Relaxed structures: YN

The outermost plane of Y on both faces of a (001) film of YN was replaced by Sc, Ti or La. The film has 12 atoms in its cell. They relaxed, at the in-plane lattice that an earlier step gave it.

A (001) film of YN, about 15 Å thick, relaxed in PBEsol (VASP):
12
Lattice="3.4334 0 0 0 3.4334 0 0 0 25.1374" pbc="T T F"
Y 0 0 6.561
N 1.717 1.717 6.603
N 0 0 8.904
Y 1.717 1.717 8.929
Y 0 0 11.356
N 1.717 1.717 11.364
N 0 0 13.774
Y 1.717 1.717 13.781
Y 0 0 16.209
N 1.717 1.717 16.234
N 0 0 18.534
Y 1.717 1.717 18.576

A (001) film of YN, about 15 Å thick, with Sc for the outermost Y, relaxed in PBEsol (VASP):
12
Lattice="3.4334 0 0 0 3.4334 0 0 0 25.0197" pbc="T T F"
N 1.717 1.717 6.611
Sc 0 0 6.662
N 0 0 8.816
Y 1.717 1.717 8.859
Y 0 0 11.298
N 1.717 1.717 11.312
N 0 0 13.707
Y 1.717 1.717 13.721
Y 0 0 16.161
N 1.717 1.717 16.204
N 0 0 18.408
Sc 1.717 1.717 18.358

A (001) film of YN, about 15 Å thick, with Ti for the outermost Y, relaxed in PBEsol (VASP):
12
Lattice="3.4334 0 0 0 3.4334 0 0 0 25.0197" pbc="T T F"
N 1.717 1.717 6.678
Ti 0 0 6.84
N 0 0 8.73
Y 1.717 1.717 8.919
Y 0 0 11.338
N 1.717 1.717 11.305
N 0 0 13.715
Y 1.717 1.717 13.682
Y 0 0 16.101
N 1.717 1.717 16.289
Ti 1.717 1.717 18.18
N 0 0 18.342

A (001) film of YN, about 15 Å thick, with La for the outermost Y, relaxed in PBEsol (VASP):
12
Lattice="3.4334 0 0 0 3.4334 0 0 0 25.0197" pbc="T T F"
La 0 0 6.301
N 1.717 1.717 6.576
N 0 0 8.846
Y 1.717 1.717 8.879
Y 0 0 11.298
N 1.717 1.717 11.309
N 0 0 13.711
Y 1.717 1.717 13.722
Y 0 0 16.14
N 1.717 1.717 16.174
N 0 0 18.444
La 1.717 1.717 18.719
